Computed properties of YSc2Al3N6 (Cm)

YSc2Al3N6 was modelled from YSc5N6 (C2/m; itself made from ScN by substitution) by replacing 60% of the Sc by Al in an ordered pattern.

The geometry is from PBE (420 eV cutoff) under symmetry constraints. Single-point runs followed with the hybrid HSE06. Values from the machine-learned potential MACE-MPA-0 and r2SCAN+rVV10 follow a separate relaxation.

Computing times, on virtual CPUs of a shared Intel Xeon (Granite Rapids) server
Method | k-points | One run
PBE | 8×5×8 | 2.8 min on 1 CPU
r2SCAN+rVV10 | 8×5×8 | 1.9 min on 4 CPUs
HSE06 | 4×3×4 | 3.2 min on 2 CPUs
MACE-MPA-0 | n/a | under 1 s on 1 CPU
One run is the wall time to compute the 12-atom cell from scratch, at fixed geometry with those k-points, plus any analysis of its bands, orbitals and charges, which differs between methods.

In PBE, the valence edge lies off the points of symmetry and was only roughly located, which at times puts the hole mass 10% or more off.

The crystal is monoclinic (Cm). Its primitive cell in extended XYZ format, in Å:
12
Lattice="0 3.1403 0 -1.9372 0 5.0285 8.4684 -1.5701 -0.0879" pbc="T T T"
N 5.816 0 3.057
N 2.861 0 3.719
N 0.252 0 4.476
N 6.813 1.57 0.239
N 3.82 1.57 1.302
N 0.563 1.57 1.666
Al 1.396 1.57 4.325
Al 7.979 0 -0.031
Al 4.252 1.57 3.315
Sc 5.229 0 0.859
Sc 2.098 0 1.536
Y -0.924 0 2.665

Y has 6 N at 2.16 to 2.45 Å; Sc has 6 N at 2.09 to 2.34 Å.

At 0 K, PBE finds it unstable, with imaginary vibration at the zone centre (down to 41i cm⁻¹).

Band gap (eV): PBE gives 1.03, HSE06 gives 2.07, r2SCAN+rVV10 gives 1.36
Formation energy (eV/atom): PBE gives −1.303, MACE-MPA-0 gives −1.376, r2SCAN+rVV10 gives −1.619
Volume per atom (Å³): PBE gives 11.10, MACE-MPA-0 gives 11.23, r2SCAN+rVV10 gives 10.88
Harmonic-mean electron mass (m_e): PBE gives 0.516
Harmonic-mean hole mass (m_e): PBE gives 0.69
Mean electronic permittivity: PBE gives 7.92

In PBE the gap is indirect; the valence edge is mainly N p; the conduction edge is mainly Sc d and Y d.